Relaxed structures: Cs2LiIrC6N6

One point defect at a time was put into Cs2LiIrC6N6: N-on-C antisite; N vacancy; Cs vacancy. The perfect cell has 32 atoms. Its lattice was held, and the atoms relaxed.

Cs2LiIrC6N6 (Fm-3m), relaxed in PBEsol (Quantum ESPRESSO):
{"group": "Fm-3m", "cell": {"a": 10.68}, "sites": [["C", "24e", 0, 0, 0.187], ["Cs", "8c", 0.25, 0.25, 0.25], ["Ir", "4a", 0, 0, 0], ["Li", "4b", 0, 0, 0.5], ["N", "24e", 0, 0, 0.2969]]}

A neutral N-on-C antisite in Cs2LiIrC6N6 (Fm-3m), 32-atom cell, spin-polarized, relaxed in PBEsol (Quantum ESPRESSO) (doubtful: the cell's symmetry or starting geometry may have kept it from a lower structure):
32
Lattice="0 -5.3399 -5.3399 0 -5.3399 5.3399 -10.6799 0 0" pbc="T T T"
C -10.675 -5.34 -3.341
N -5.31 -5.34 -3.173
Cs -8.158 -2.67 -2.67
Cs -2.861 -2.67 -2.67
N -10.651 -5.34 -2.168
C -5.321 -5.34 -1.998
C -10.675 -8.681 0
N -5.31 -8.513 0
N -10.651 -7.508 0
C -5.321 -7.338 0
Li -10.662 -5.34 0
N -8.494 -5.34 0
C -7.321 -5.34 0
Ir -5.326 -5.34 0
C -3.325 -5.34 0
N -2.152 -5.34 0
C -5.321 -3.342 0
N -10.651 -3.172 0
N -5.31 -2.167 0
C -10.675 -1.999 0
N -8.652 0 0
N -7.473 0 0
Li -5.267 0 0
N -3.118 0 0
C -1.94 0 0
Ir -0.004 0 0
C -5.321 -5.34 1.998
N -10.651 -5.34 2.168
Cs -8.158 -2.67 2.67
Cs -2.861 -2.67 2.67
N -5.31 -5.34 3.173
C -10.675 -5.34 3.341

A neutral N vacancy in Cs2LiIrC6N6 (Fm-3m), 32-atom cell, spin-polarized, relaxed in PBEsol (Quantum ESPRESSO) (doubtful: the cell's symmetry or starting geometry may have kept it from a lower structure):
{"group": "P4mm", "cell": {"a": 7.552, "c": 10.68}, "sites": [["C", "1a", 0, 0, 0.1973], ["C", "1a", 0, 0, 0.815], ["C", "1b", 0.5, 0.5, 0.3059], ["C", "1b", 0.5, 0.5, 0.68], ["C", "4d", 0.1873, 0.1873, 0.0093], ["C", "4d", 0.3125, 0.3125, 0.4909], ["Cs", "2c", 0, 0.5, 0.258], ["Cs", "2c", 0, 0.5, 0.7763], ["Ir", "1a", 0, 0, 0.0186], ["Ir", "1b", 0.5, 0.5, 0.493], ["Li", "1a", 0, 0, 0.5049], ["Li", "1b", 0.5, 0.5, 0.9943], ["N", "1a", 0, 0, 0.705], ["N", "1b", 0.5, 0.5, 0.1961], ["N", "1b", 0.5, 0.5, 0.79], ["N", "4d", 0.2026, 0.2026, 0.4865], ["N", "4d", 0.2965, 0.2965, 0.9969]]}

A neutral Cs vacancy in Cs2LiIrC6N6 (Fm-3m), 32-atom cell, spin-polarized, relaxed in PBEsol (Quantum ESPRESSO):
{"group": "P-4m2", "cell": {"a": 7.552, "c": 10.68}, "sites": [["C", "2g", 0, 0.5, 0.0574], ["C", "2g", 0, 0.5, 0.4316], ["C", "8l", 0.1881, 0.3138, 0.2492], ["Cs", "1b", 0.5, 0.5, 0], ["Cs", "1c", 0.5, 0.5, 0.5], ["Cs", "1d", 0, 0, 0.5], ["Ir", "2g", 0, 0.5, 0.2445], ["Li", "2g", 0, 0.5, 0.7462], ["N", "2g", 0, 0.5, 0.5415], ["N", "2g", 0, 0.5, 0.9474], ["N", "8l", 0.207, 0.3002, 0.7412]]}
